Relaxed structures: Cr3Ir

The amount of Sn in Cr3Ir was varied, by putting it in place of one Ir atom in cells of 32 and 16 atoms. In each cell the atoms and the lattice relaxed.

Cr3Ir (Pm-3n), relaxed in MS1 (VASP):
{"group": "Pm-3n", "cell": {"a": 4.583}, "sites": [["Cr", "6c", 0, 0.5, 0.25], ["Ir", "2a", 0, 0, 0]]}

Cr3Ir (Pm-3n), relaxed in HSE12 (our DFT code):
{"group": "Pm-3n", "cell": {"a": 4.579}, "sites": [["Cr", "6c", 0, 0.5, 0.25], ["Ir", "2a", 0, 0, 0]]}

Sn substituting for Ir in Cr3Ir (Pm-3n), 12.5% Sn, relaxed in r2SCAN (our DFT code):
{"group": "Im-3", "cell": {"a": 9.267}, "sites": [["Cr", "24g", 0, 0.1317, 0.2556], ["Cr", "24g", 0, 0.3718, 0.249], ["Ir", "6b", 0, 0, 0.5], ["Ir", "8c", 0.25, 0.25, 0.25], ["Sn", "2a", 0, 0, 0]]}

Sn substituting for Ir in Cr3Ir (Pm-3n), 12.5% Sn, relaxed in PBEsol (our DFT code):
{"group": "Im-3", "cell": {"a": 9.225}, "sites": [["Cr", "24g", 0, 0.1301, 0.2559], ["Cr", "24g", 0, 0.3727, 0.2491], ["Ir", "6b", 0, 0, 0.5], ["Ir", "8c", 0.25, 0.25, 0.25], ["Sn", "2a", 0, 0, 0]]}

Sn substituting for Ir in Cr3Ir (Pm-3n), 12.5% Sn, relaxed in MS2 (VASP):
{"group": "Im-3", "cell": {"a": 9.201}, "sites": [["Cr", "24g", 0, 0.1313, 0.2559], ["Cr", "24g", 0, 0.3725, 0.2489], ["Ir", "6b", 0, 0, 0.5], ["Ir", "8c", 0.25, 0.25, 0.25], ["Sn", "2a", 0, 0, 0]]}

Sn substituting for Ir in Cr3Ir (Pm-3n), 12.5% Sn, relaxed in MS1 (VASP):
{"group": "Im-3", "cell": {"a": 9.209}, "sites": [["Cr", "24g", 0, 0.1319, 0.2561], ["Cr", "24g", 0, 0.3721, 0.2489], ["Ir", "6b", 0, 0, 0.5], ["Ir", "8c", 0.25, 0.25, 0.25], ["Sn", "2a", 0, 0, 0]]}

Sn substituting for Ir in Cr3Ir (Pm-3n), 12.5% Sn, relaxed in HSE06 (our DFT code):
{"group": "Im-3", "cell": {"a": 9.217}, "sites": [["Cr", "24g", 0, 0.1372, 0.2544], ["Cr", "24g", 0, 0.3674, 0.249], ["Ir", "6b", 0, 0, 0.5], ["Ir", "8c", 0.25, 0.25, 0.25], ["Sn", "2a", 0, 0, 0]]}

Sn substituting for Ir in Cr3Ir (Pm-3n), 12.5% Sn, relaxed in HSE12 (our DFT code):
{"group": "Im-3", "cell": {"a": 9.208}, "sites": [["Cr", "24g", 0, 0.1383, 0.2525], ["Cr", "24g", 0, 0.3663, 0.2508], ["Ir", "6b", 0, 0, 0.5], ["Ir", "8c", 0.25, 0.25, 0.25], ["Sn", "2a", 0, 0, 0]]}

Sn substituting for Ir in Cr3Ir (Pm-3n), 25% Sn, relaxed in r2SCAN (our DFT code):
{"group": "Fm-3", "cell": {"a": 9.314}, "sites": [["Cr", "48h", 0, 0.2439, 0.3677], ["Ir", "4b", 0, 0, 0.5], ["Ir", "8c", 0.25, 0.25, 0.25], ["Sn", "4a", 0, 0, 0]]}

Sn substituting for Ir in Cr3Ir (Pm-3n), 25% Sn, relaxed in PBEsol (our DFT code):
{"group": "Fm-3", "cell": {"a": 9.271}, "sites": [["Cr", "48h", 0, 0.2437, 0.3688], ["Ir", "4b", 0, 0, 0.5], ["Ir", "8c", 0.25, 0.25, 0.25], ["Sn", "4a", 0, 0, 0]]}

Sn substituting for Ir in Cr3Ir (Pm-3n), 25% Sn, relaxed in MS2 (VASP):
{"group": "Fm-3", "cell": {"a": 9.247}, "sites": [["Cr", "48h", 0, 0.2438, 0.368], ["Ir", "4b", 0, 0, 0.5], ["Ir", "8c", 0.25, 0.25, 0.25], ["Sn", "4a", 0, 0, 0]]}

Sn substituting for Ir in Cr3Ir (Pm-3n), 25% Sn, relaxed in MS1 (VASP):
{"group": "Fm-3", "cell": {"a": 9.259}, "sites": [["Cr", "48h", 0, 0.2435, 0.3673], ["Ir", "4b", 0, 0, 0.5], ["Ir", "8c", 0.25, 0.25, 0.25], ["Sn", "4a", 0, 0, 0]]}

Sn substituting for Ir in Cr3Ir (Pm-3n), 25% Sn, relaxed in HSE06 (our DFT code):
{"group": "Fm-3", "cell": {"a": 9.267}, "sites": [["Cr", "48h", 0, 0.2453, 0.3635], ["Ir", "4b", 0, 0, 0.5], ["Ir", "8c", 0.25, 0.25, 0.25], ["Sn", "4a", 0, 0, 0]]}

Sn substituting for Ir in Cr3Ir (Pm-3n), 25% Sn, relaxed in HSE12 (our DFT code):
{"group": "Fm-3", "cell": {"a": 9.248}, "sites": [["Cr", "48h", 0, 0.2459, 0.3628], ["Ir", "4b", 0, 0, 0.5], ["Ir", "8c", 0.25, 0.25, 0.25], ["Sn", "4a", 0, 0, 0]]}
